Crystal record: ZrTeHBr (R3m)

This crystal was derived from ZrTeHI (R3m) by replacing I by Br.

Structure relaxed by r2SCAN+D3(BJ) in our DFT code. Also run on that structure: RPA@r2SCAN (VASP). Relaxed separately: the hybrid HSE06+D3 (VASP) and rVV10 (our DFT code).

Computing times, on virtual CPUs of a shared Intel Xeon server
Method | k-points | One run
r2SCAN+D3(BJ) (our DFT code) | 9×9×9 | 97 s on 1 CPU
r2SCAN+D3(BJ) (VASP) | 9×9×9 | not given
rVV10 (our DFT code) | 9×9×9 | 86 s on 1 CPU
r2SCAN (VASP) | 9×9×9 | not given
HSE06+D3 (VASP) | 4×4×4 | not given
DD-RSH-CAM (VASP) | 5×5×5 | not given
RPA@r2SCAN (VASP) | n/a | not given
One run is the wall time to compute the 4-atom cell from scratch, at fixed geometry with those k-points, plus any analysis of its bands, orbitals and charges, which differs between methods. One run of DD-RSH-CAM (VASP) leaves out the run for its permittivity. Semilocal runs correct the energies, forces and stresses of HSE06+D3 (VASP) for a coarse k-mesh, and a single run's time leaves them out. The RPA's time for a cell covers about twenty starts of its program, on the primitive cell and several k-meshes, which count as one run.

Spin-orbit coupling is left out of the properties listed below, though the crystal holds Te. The formation energy's elemental references include the Br2 molecule. The RPA's numerical error is about 5 meV per atom in a crystal with a clear gap and 15 in one without, or at times three times that, so it doesn't resolve smaller differences. HSE06+D3 (VASP): In tests on layered crystals, this functional mostly had a layer's own lattice within 1%, but put the layers 2 to 3% too far apart. The HSE06+D3 k-mesh is coarse, which can put its gap about 0.1 eV off.

The crystal is trigonal (R3m). Its primitive cell in extended XYZ format, in Å:
4
Lattice="-3.6728 0 0 1.8364 -3.1807 0 1.8364 1.0602 7.2181" pbc="T T T"
H 1.836 -1.06 7.15
Zr 0 -2.12 7.154
Te -1.836 -1.06 1.904
Br 0 0 5.278

Property | Method and value
Band gap (eV) | r2SCAN+D3(BJ) gives 1.65, HSE06+D3 gives 2.08, rVV10 gives 1.34
Formation energy (eV/atom) | r2SCAN+D3(BJ) gives −1.213, rVV10 gives −1.057, RPA@r2SCAN gives −1.122
Volume per atom (Å³) | r2SCAN+D3(BJ) gives 21.08, HSE06+D3 gives 21.19, rVV10 gives 21.60
Bulk modulus (GPa) | rVV10 gives 39
Harmonic-mean electron mass (m_e) | r2SCAN+D3(BJ) gives 0.796, rVV10 gives 0.784
Harmonic-mean hole mass (m_e) | r2SCAN+D3(BJ) gives 0.72, rVV10 gives 0.78
Shear modulus (GPa) | rVV10 gives 22

In r2SCAN+D3(BJ) the gap is indirect; the valence edge is mainly Te p and Zr d; the conduction edge is mainly Zr d.

At 0 K, r2SCAN+D3(BJ) finds no imaginary vibration at the zone centre.